Relaxed structures: SnZnO2

One point defect at a time was put into SnZnO2: O vacancy (next to 3 Sn and 1 Zn); Sn-on-Zn antisite (site 1 of 2). The perfect cell has 32 atoms. Its lattice was held, and the atoms relaxed.

SnZnO2 (Pm), relaxed in PBEsol+D3 (SIESTA):
{"group": "Pm", "cell": {"a": 4.632, "b": 3.373, "c": 7.519, "beta": 94.13}, "sites": [["O", "1a", 0.3681, 0, 0.4043], ["O", "1a", 0.9452, 0, 0.9496], ["O", "1b", 0.8466, 0.5, 0.2256], ["O", "1b", 0.8631, 0.5, 0.6442], ["Sn", "1a", 0.1671, 0, 0.6899], ["Sn", "1b", 0.6465, 0.5, 0.9474], ["Zn", "1a", 0.0687, 0, 0.2154], ["Zn", "1b", 0.5948, 0.5, 0.4237]]}

A neutral O vacancy (next to 3 Sn and 1 Zn) in SnZnO2 (Pm), 32-atom cell, relaxed in r2SCAN (our DFT code):
31
Lattice="4.4824 6.618 1.4842 -4.4824 6.618 -1.4842 1.7492 0 8.6194" pbc="T T T"
O -1.18 5.007 1.416
O -1.18 8.229 1.416
Zn -0.113 3.302 1.571
Zn -0.113 9.934 1.571
Zn -0.35 6.618 2.02
O 3.262 4.96 2.883
O 3.262 8.276 2.883
Zn 4.337 6.618 3.07
O 0.6 3.319 3.366
O 0.6 9.917 3.366
O 0.616 6.618 3.607
Zn 1.542 1.696 3.883
Zn 1.565 4.925 3.944
Zn 1.565 8.311 3.944
Zn 1.542 11.54 3.883
O -2.211 4.977 4.226
O -2.211 8.26 4.226
O 4.996 6.618 4.949
Sn -1.334 6.618 5.235
O 2.364 4.948 5.724
O 2.364 8.288 5.724
Sn 3.401 6.618 6.491
Sn 3.228 3.276 6.655
Sn 3.228 9.96 6.655
Sn 0.169 5.112 7.917
Sn 0.169 8.124 7.917
O 1.409 3.333 8.004
O 1.409 9.903 8.004
Sn 4.521 4.911 9.453
O 5.804 6.618 9.464
Sn 4.521 8.325 9.453

A neutral O vacancy (next to 3 Sn and 1 Zn) in SnZnO2 (Pm), 32-atom cell, relaxed in PBEsol (our DFT code):
31
Lattice="4.5268 6.6767 1.4173 -4.5268 6.6767 -1.4173 1.7134 0 8.3911" pbc="T T T"
O -1.346 5.046 1.346
O -1.346 8.308 1.346
Zn -0.323 3.372 1.618
Zn -0.289 6.677 1.596
Zn -0.323 9.981 1.618
O 3.177 4.989 2.795
O 3.177 8.364 2.795
Zn 4.167 6.677 3.057
O 0.544 3.339 3.309
O 0.538 6.677 3.321
O 0.544 10.015 3.309
Zn 1.496 1.677 3.782
Zn 1.479 5.006 3.806
Zn 1.479 8.347 3.806
Zn 1.496 11.676 3.782
O 4.975 6.677 4.803
Sn -1.277 6.677 5.023
O 2.127 1.671 5.672
O 2.164 5.002 5.699
O 2.164 8.351 5.699
O 2.127 11.682 5.672
Sn 3.349 6.677 6.443
Sn 3.304 3.293 6.49
Sn 3.304 10.06 6.49
Sn 0.436 5.113 7.487
Sn 0.436 8.24 7.487
O 1.598 3.323 7.957
O 1.598 10.03 7.957
Sn 4.773 4.99 9.024
Sn 4.773 8.363 9.024
O 6.078 6.677 9.377

A neutral O vacancy (next to 3 Sn and 1 Zn) in SnZnO2 (Pm), 32-atom cell, relaxed in r2SCAN+rVV10 (our DFT code):
31
Lattice="4.358 6.5776 1.4925 -4.358 6.5776 -1.4925 1.7124 0 8.6318" pbc="T T T"
O -1.116 4.965 1.397
O -1.116 8.19 1.397
Zn -0.038 3.266 1.542
Zn -0.038 9.889 1.542
Zn -0.263 6.578 1.962
O 3.17 4.931 2.887
O 3.17 8.224 2.887
Zn 4.259 6.578 3.065
O 0.526 3.289 3.419
O 0.526 9.866 3.419
O 0.544 6.578 3.652
Zn 1.525 1.684 3.903
Zn 1.525 11.471 3.903
Zn 1.521 4.89 3.976
Zn 1.521 8.265 3.976
O -2.11 4.945 4.227
O -2.11 8.21 4.227
O 4.859 6.578 4.976
Sn -1.235 6.578 5.223
O 2.288 4.924 5.756
O 2.288 8.231 5.756
Sn 3.316 6.578 6.534
Sn 3.196 3.262 6.655
Sn 3.196 9.893 6.655
Sn 0.124 5.074 7.925
Sn 0.124 8.081 7.925
O 1.349 3.301 7.983
O 1.349 9.854 7.983
Sn 4.343 4.885 9.477
O 5.618 6.578 9.454
Sn 4.343 8.271 9.477

A neutral O vacancy (next to 3 Sn and 1 Zn) in SnZnO2 (Pm), 32-atom cell, relaxed in PBEsol+D3 (SIESTA):
31
Lattice="4.4155 6.7458 1.3981 -4.4155 6.7458 -1.3981 1.6353 0 8.3843" pbc="T T T"
O -1.305 5.105 1.355
O -1.305 8.386 1.355
Zn -0.243 6.746 1.541
Zn -0.292 3.415 1.594
Zn -0.292 10.077 1.594
O 3.128 5.039 2.782
O 3.128 8.452 2.782
Zn 4.099 6.746 3.02
O 0.51 3.378 3.333
O 0.512 6.746 3.315
O 0.51 10.113 3.333
Zn 1.443 1.689 3.783
Zn 1.447 5.063 3.79
Zn 1.447 8.429 3.79
Zn 1.443 11.803 3.783
O 4.841 6.746 4.807
Sn -1.226 6.746 5.017
O 1.985 1.692 5.706
O 2.035 5.054 5.711
O 2.035 8.438 5.711
O 1.985 11.8 5.706
Sn 3.24 3.338 6.486
Sn 3.232 6.746 6.476
Sn 3.24 10.154 6.486
Sn 0.318 5.17 7.456
Sn 0.318 8.321 7.456
O 1.519 3.382 7.957
O 1.519 10.11 7.957
Sn 4.604 5.043 8.958
Sn 4.604 8.448 8.958
O 5.92 6.746 9.36

A neutral Sn-on-Zn antisite (site 1 of 2) in SnZnO2 (Pm), 32-atom cell, relaxed in r2SCAN (our DFT code):
32
Lattice="4.4824 6.618 1.4842 -4.4824 6.618 -1.4842 1.7492 0 8.6194" pbc="T T T"
O -1.301 4.939 1.367
O -1.301 8.297 1.367
Zn -0.191 3.33 1.625
Zn -0.294 6.618 1.647
Zn -0.191 9.906 1.625
O 3.31 5.07 2.952
Sn 4.746 6.618 3.034
O 3.31 8.166 2.952
O 0.636 3.35 3.345
O 0.636 9.887 3.345
O 0.525 6.618 3.395
Zn 1.54 5.003 3.942
Zn 1.54 8.233 3.942
Zn 1.521 1.711 3.958
Zn 1.521 11.525 3.958
O -2.167 4.922 4.249
O -2.167 8.314 4.249
Sn -1.249 6.618 5.103
O 4.942 6.618 5.167
O 2.222 4.986 5.793
O 2.222 8.25 5.793
Sn 3.26 3.329 6.652
Sn 3.254 6.618 6.699
Sn 3.26 9.907 6.652
Sn 0.189 4.925 7.849
Sn 0.189 8.311 7.849
O 1.555 3.211 8.122
O 1.419 6.618 8.094
O 1.555 10.025 8.122
Sn 4.555 4.933 9.444
O 5.811 6.618 9.351
Sn 4.555 8.303 9.444

A neutral Sn-on-Zn antisite (site 1 of 2) in SnZnO2 (Pm), 32-atom cell, relaxed in PBEsol (our DFT code):
32
Lattice="4.5268 6.6767 1.4173 -4.5268 6.6767 -1.4173 1.7134 0 8.3911" pbc="T T T"
O -1.358 4.976 1.33
O -1.358 8.377 1.33
Zn -0.24 3.365 1.592
Zn -0.369 6.677 1.61
Zn -0.24 9.989 1.592
O 3.33 5.118 2.87
Sn 4.799 6.677 2.899
O 3.33 8.236 2.87
O 0.613 3.393 3.289
O 0.514 6.677 3.311
O 0.613 9.96 3.289
Zn 1.504 1.727 3.828
Zn 1.54 5.059 3.812
Zn 1.54 8.294 3.812
Zn 1.504 11.627 3.828
O -2.243 4.953 4.188
O -2.243 8.4 4.188
Sn -1.304 6.677 5.002
O 4.984 6.677 5.041
O 2.146 5.041 5.69
O 2.146 8.313 5.69
Sn 3.275 3.363 6.469
Sn 3.254 6.677 6.544
Sn 3.275 9.99 6.469
Sn 0.209 4.976 7.55
Sn 0.209 8.377 7.55
O 1.551 3.253 7.928
O 1.432 6.677 7.922
O 1.551 10.1 7.928
Sn 4.58 4.96 9.118
O 5.825 6.677 9.053
Sn 4.58 8.393 9.118

A neutral Sn-on-Zn antisite (site 1 of 2) in SnZnO2 (Pm), 32-atom cell, relaxed in r2SCAN+rVV10 (our DFT code):
32
Lattice="4.358 6.5776 1.4925 -4.358 6.5776 -1.4925 1.7124 0 8.6318" pbc="T T T"
O -1.25 4.907 1.348
O -1.25 8.248 1.348
Zn -0.128 3.31 1.592
Zn -0.244 6.578 1.623
Zn -0.128 9.846 1.592
O 3.208 5.027 2.955
Sn 4.62 6.578 3.031
O 3.208 8.128 2.955
O 0.555 3.32 3.394
O 0.48 6.578 3.43
O 0.555 9.835 3.394
Zn 1.498 1.694 3.978
Zn 1.498 4.964 3.978
Zn 1.498 8.191 3.978
Zn 1.498 11.461 3.978
O -2.076 4.894 4.257
O -2.076 8.261 4.257
Sn -1.164 6.578 5.114
O 4.798 6.578 5.17
O 2.172 4.951 5.824
O 2.172 8.204 5.824
Sn 3.238 3.307 6.652
Sn 3.199 6.578 6.736
Sn 3.238 9.848 6.652
Sn 0.163 4.879 7.841
Sn 0.163 8.276 7.841
O 1.512 3.172 8.115
O 1.379 6.578 8.074
O 1.512 9.983 8.115
O 5.644 6.578 9.386
Sn 4.382 4.903 9.456
Sn 4.382 8.252 9.456

A neutral Sn-on-Zn antisite (site 1 of 2) in SnZnO2 (Pm), 32-atom cell, relaxed in PBEsol+D3 (SIESTA):
32
Lattice="4.4155 6.7458 1.3981 -4.4155 6.7458 -1.3981 1.6353 0 8.3843" pbc="T T T"
Sn -4.095 6.746 0.051
O -1.355 5.029 1.32
O -1.355 8.463 1.32
Zn -0.248 3.415 1.585
Zn -0.402 6.746 1.587
Zn -0.248 10.076 1.585
O 3.258 5.153 2.857
O 3.258 8.339 2.857
O 0.549 3.451 3.327
O 0.469 6.746 3.306
O 0.549 10.04 3.327
Zn 1.442 1.755 3.827
Zn 1.509 5.129 3.802
Zn 1.509 8.363 3.802
Zn 1.442 11.736 3.827
Sn -1.252 6.746 5
O 4.855 6.746 5.023
O 2.117 1.754 5.657
O 2.008 5.102 5.721
O 2.008 8.39 5.721
O 2.117 11.738 5.657
Sn 3.235 3.402 6.447
Sn 3.235 10.09 6.447
Sn 3.193 6.746 6.566
Sn 0.172 5.022 7.464
Sn 0.172 8.469 7.464
O 1.511 3.308 7.947
O 1.384 6.746 7.933
O 1.511 10.183 7.947
Sn 4.433 4.996 9.037
Sn 4.433 8.495 9.037
O 5.683 6.746 9.062
